Mo2H (I41/amd)

Mo2H was built from V2H (I41/amd) by replacing V by Mo.

Method
We optimised the atoms and lattice with plane-wave PBEsol, keeping the symmetry. For comparison we relaxed it with the hybrid HSE06, the machine-learned potential PET-MAD-S 1.6 and r2SCAN.

Computing times, on virtual CPUs of a shared AMD EPYC server
Method | k-points | One run
PBEsol | 8×8×8 | 36 s on 1 CPU
r2SCAN | 8×8×8 | 60 s on 1 CPU
HSE06 | 8×8×8 | 44 s on 12 CPUs
PET-MAD-S 1.6 | n/a | under 1 s on 1 CPU
PBEsol+DMFT (w2dynamics) | 8×8×8 | not given
One run is the wall time to compute the 12-atom cell from scratch, at fixed geometry with those k-points, plus any analysis of its bands, orbitals and charges, which differs between methods. DMFT's k-points and times are for primitive cells, which can have fewer atoms, and one run covers its bands and all the iterations of its loop.

HSE06 tends to make a metal's bands too wide and its moments too large, so a GGA is often nearer to measurement. The density of states is a broadened average over interpolated bands, and can be 20% or more from the value at the Fermi level itself.

Structure
The crystal is tetragonal (I41/amd). Its primitive cell in extended XYZ format, in Å:
12
Lattice="-3.049 3.049 3.5451 3.049 -3.049 3.5451 3.049 3.049 -3.5451" pbc="T T T"
H 3.049 1.525 0.886
H 1.525 3.049 -0.886
H 0 1.525 4.431
H 1.525 0 2.659
Mo 3.049 1.606 -1.109
Mo 3.049 1.443 2.881
Mo 4.492 0 0.664
Mo 1.606 3.049 1.109
Mo 0 1.443 2.436
Mo 3.049 -1.443 2.881
Mo 1.606 0 0.664
Mo 1.443 0 4.654

Properties
Property | PBEsol | HSE06 | PET-MAD-S 1.6 | r2SCAN
Formation energy (eV/atom) | 0.063 | 0.153 | 0.112 | 0.137
Volume per atom (Å³) | 10.99 | 11.07 | 11.20 | 11.21
Bulk modulus (GPa) | 261 | 257 | 206 | n/a
Density of states within 0.4 eV of E_F (states/eV per atom) | 0.74 | 0.53 | n/a | 0.70
Shear modulus (GPa) | 77 | 89 | 65 | n/a
Debye temperature from elasticity (K) | 425 | 457 | 391 | n/a
Highest phonon at Γ (cm⁻¹) | 1188 | 1319 | 1084 | n/a

It has no band gap in PBEsol, and the states at the Fermi level are mainly Mo d. It has none in HSE06 either. Dynamical mean-field theory (PBEsol+DMFT in w2dynamics; U = 3.2 eV and J = 0.53 eV on Mo d) describes the paramagnet at 600 K. Such results depend on U and J. The paramagnet is a Fermi liquid. It has a mass enhancement of 1.1 and no large unscreened d moment.

Stability
At 0 K, PBEsol finds no imaginary vibration in a supercell of 96 atoms, though HSE06 finds a vibration that is very soft or unstable. In PBEsol it is unstable against its elements.